Relaxed structures: ScCl3

One point defect at a time was put into strained ScCl3: Cl vacancy; Sc vacancy. The perfect cell has 32 atoms. Its lattice was held, and the atoms relaxed.

ScCl3 (R-3), under +1.5% of biaxial strain in the (0001) plane, relaxed in PBE+D3(BJ):
{"group": "R-3", "cell": {"a": 6.447, "c": 17.624}, "sites": [["Cl", "18f", 0.0005, 0.3615, 0.9202], ["Sc", "6c", 0, 0, 0.3335]]}

A neutral Cl vacancy in ScCl3 (R-3), under +1.5% of biaxial strain in the (0001) plane, 32-atom cell, spin-polarized, relaxed in PBE+D3(BJ):
31
Lattice="0 7.4438 -5.8747 6.4465 -3.7219 -5.8747 -6.4465 -3.7219 -5.8747" pbc="T T T"
Cl 1.04 -2.045 -13.303
Cl 1.129 1.776 -13.101
Cl -1.95 0.322 -12.816
Sc -3.59 1.984 -11.969
Sc 0.296 -0.249 -11.931
Sc 0.033 -3.809 -11.735
Sc 3.205 1.918 -11.706
Cl -0.798 -1.862 -10.394
Cl -4.41 0.205 -10.436
Cl -1.163 -5.459 -10.308
Cl 2.107 -3.878 -10.35
Cl 5.27 1.746 -10.319
Cl -4.009 3.689 -10.275
Cl 2.316 3.778 -10.292
Cl 1.994 0.241 -10.246
Cl 0.9 5.458 -7.428
Cl -2.265 -3.725 -7.273
Cl 4.107 -3.704 -7.274
Cl 1.181 -1.7 -7.276
Cl -2.038 -0.164 -7.317
Cl 4.416 -0.153 -7.276
Cl 0.83 1.893 -7.311
Cl -5.268 -1.83 -7.235
Cl -2.191 3.834 -7.197
Sc -3.18 -1.86 -5.877
Sc 3.237 -1.838 -5.865
Sc 0.006 0.011 -5.882
Sc -0.096 3.701 -5.847
Cl -1.113 -1.722 -4.476
Cl 2.084 -0.091 -4.493
Cl -0.916 1.826 -4.435

A neutral Sc vacancy in ScCl3 (R-3), under +1.5% of biaxial strain in the (0001) plane, 32-atom cell, spin-polarized, relaxed in PBE+D3(BJ):
{"group": "R3", "cell": {"a": 12.893, "c": 17.624}, "sites": [["Cl", "9b", 0.0099, 0.1638, 0.7445], ["Cl", "9b", 0.0128, 0.846, 0.5851], ["Cl", "9b", 0.0205, 0.3504, 0.5855], ["Cl", "9b", 0.0222, 0.6703, 0.7494], ["Cl", "9b", 0.1564, 0.4838, 0.7504], ["Cl", "9b", 0.1583, 0.6724, 0.5847], ["Cl", "9b", 0.1685, 0.0289, 0.3992], ["Cl", "9b", 0.1695, 0.1414, 0.268], ["Sc", "3a", 0, 0, 0.664], ["Sc", "9b", 0.0029, 0.5015, 0.3335], ["Sc", "9b", 0.0163, 0.5079, 0.6672]]}
